Relaxed structures: FeNi9Zn2

Biaxial strain was applied to FeNi9Zn2 in the (001) plane. Positive strain is tensile. The atoms and the rest of the lattice relaxed, so that the only stress is the imposed one.

FeNi9Zn2 (P4/mmm), spin-polarized, relaxed in PBEsol (VASP):
{"group": "P4/mmm", "cell": {"a": 3.507, "c": 10.508}, "sites": [["Fe", "1a", 0, 0, 0], ["Ni", "1c", 0.5, 0.5, 0], ["Ni", "2e", 0, 0.5, 0.5], ["Ni", "2h", 0.5, 0.5, 0.331], ["Ni", "4i", 0, 0.5, 0.1618], ["Zn", "2g", 0, 0, 0.3326]]}

FeNi9Zn2 (P4/mmm), -1% biaxial strain in the (001) plane, spin-polarized, relaxed in PBEsol (VASP):
{"group": "P4/mmm", "cell": {"a": 3.472, "c": 10.639}, "sites": [["Fe", "1a", 0, 0, 0], ["Ni", "1c", 0.5, 0.5, 0], ["Ni", "2e", 0, 0.5, 0.5], ["Ni", "2h", 0.5, 0.5, 0.3308], ["Ni", "4i", 0, 0.5, 0.1617], ["Zn", "2g", 0, 0, 0.3326]]}

FeNi9Zn2 (P4/mmm), -2% biaxial strain in the (001) plane, spin-polarized, relaxed in PBEsol (VASP):
{"group": "P4/mmm", "cell": {"a": 3.437, "c": 10.764}, "sites": [["Fe", "1a", 0, 0, 0], ["Ni", "1c", 0.5, 0.5, 0], ["Ni", "2e", 0, 0.5, 0.5], ["Ni", "2h", 0.5, 0.5, 0.3306], ["Ni", "4i", 0, 0.5, 0.1617], ["Zn", "2g", 0, 0, 0.3326]]}

FeNi9Zn2 (P4/mmm), -3% biaxial strain in the (001) plane, spin-polarized, relaxed in PBEsol (VASP):
{"group": "P4/mmm", "cell": {"a": 3.402, "c": 10.887}, "sites": [["Fe", "1a", 0, 0, 0], ["Ni", "1c", 0.5, 0.5, 0], ["Ni", "2e", 0, 0.5, 0.5], ["Ni", "2h", 0.5, 0.5, 0.3304], ["Ni", "4i", 0, 0.5, 0.1616], ["Zn", "2g", 0, 0, 0.3326]]}

FeNi9Zn2 (P4/mmm), -3% biaxial strain in the (001) plane, other dimensions held, spin-polarized, relaxed in PBEsol (VASP):
{"group": "P4/mmm", "cell": {"a": 3.402, "c": 10.508}, "sites": [["Fe", "1a", 0, 0, 0], ["Ni", "1c", 0.5, 0.5, 0], ["Ni", "2e", 0, 0.5, 0.5], ["Ni", "2h", 0.5, 0.5, 0.3309], ["Ni", "4i", 0, 0.5, 0.1622], ["Zn", "2g", 0, 0, 0.3327]]}
